Tetragonal Hf5Mo4Fe from first principles

Hf5Mo4Fe was built from Nb5Mo4Fe (P4/mmm) by replacing Nb by Hf.

Method
PBEsol: plane-wave DFT (GPAW), gave the structure
SevenNet-l3i5: machine-learned potential, relaxed for itself
r2SCAN: meta-GGA DFT (VASP), relaxed for itself

Computing times, on virtual CPUs of a shared Intel Xeon server
Method | k-points | One run
PBEsol (GPAW) | 10×10×2 | 1.9 min on 8 CPUs
r2SCAN (VASP) | 10×10×2 | not given
MS-PBEl (VASP) | 10×10×2 | not given
SevenNet-l3i5 | n/a | under 1 s on 1 CPU
PBEsol+DMFT (w2dynamics) | 12×12×2 | not given
One run is the wall time to compute the 10-atom cell from scratch, at fixed geometry with those k-points, plus any analysis of its bands, orbitals and charges, which differs between methods. DMFT's k-points and times are for primitive cells, which can have fewer atoms, and one run covers its bands and all the iterations of its loop.

The properties listed below are for a state with no moment on Fe. The density of states is a broadened average over interpolated bands, and can be 20% or more from the value at the Fermi level itself.

Structure
data_Hf5Mo4Fe
_symmetry_space_group_name_H-M 'P4/mmm'
_symmetry_Int_Tables_number 123
_cell_length_a 3.236
_cell_length_b 3.236
_cell_length_c 16.429
_cell_angle_alpha 90
_cell_angle_beta 90
_cell_angle_gamma 90
loop_
_atom_site_label
_atom_site_fract_x
_atom_site_fract_y
_atom_site_fract_z
Fe1 0.5 0.5 0.5
Hf1 0 0 0
Hf2 0 0 0.2041
Hf3 0 0 0.4068
Mo1 0.5 0.5 0.102
Mo2 0.5 0.5 0.3044

Properties
Property | Method and value
Formation energy (eV/atom) | PBEsol gives −0.038, SevenNet-l3i5 gives −0.181, r2SCAN gives 0.019
Volume per atom (Å³) | PBEsol gives 17.20, SevenNet-l3i5 gives 17.83, r2SCAN gives 17.52
Bulk modulus (GPa) | SevenNet-l3i5 gives 174
Density of states at E_F (states/eV per atom) | PBEsol gives 1.35, r2SCAN gives 1.30

It has no band gap in PBEsol, and the states at the Fermi level are mainly Mo d and Hf d. Dynamical mean-field theory (PBEsol+DMFT in w2dynamics; U = 6.6 eV and J = 0.82 eV on Fe d; U = 3.2 eV and J = 0.53 eV on Mo d) describes the paramagnet at 600 K. Such results depend on U and J. The paramagnet is a Fermi liquid. It has a mass enhancement of 1.2 and no large unscreened d moment.

Stability
At 0 K, SevenNet-l3i5 finds no imaginary vibration in a supercell of 40 atoms.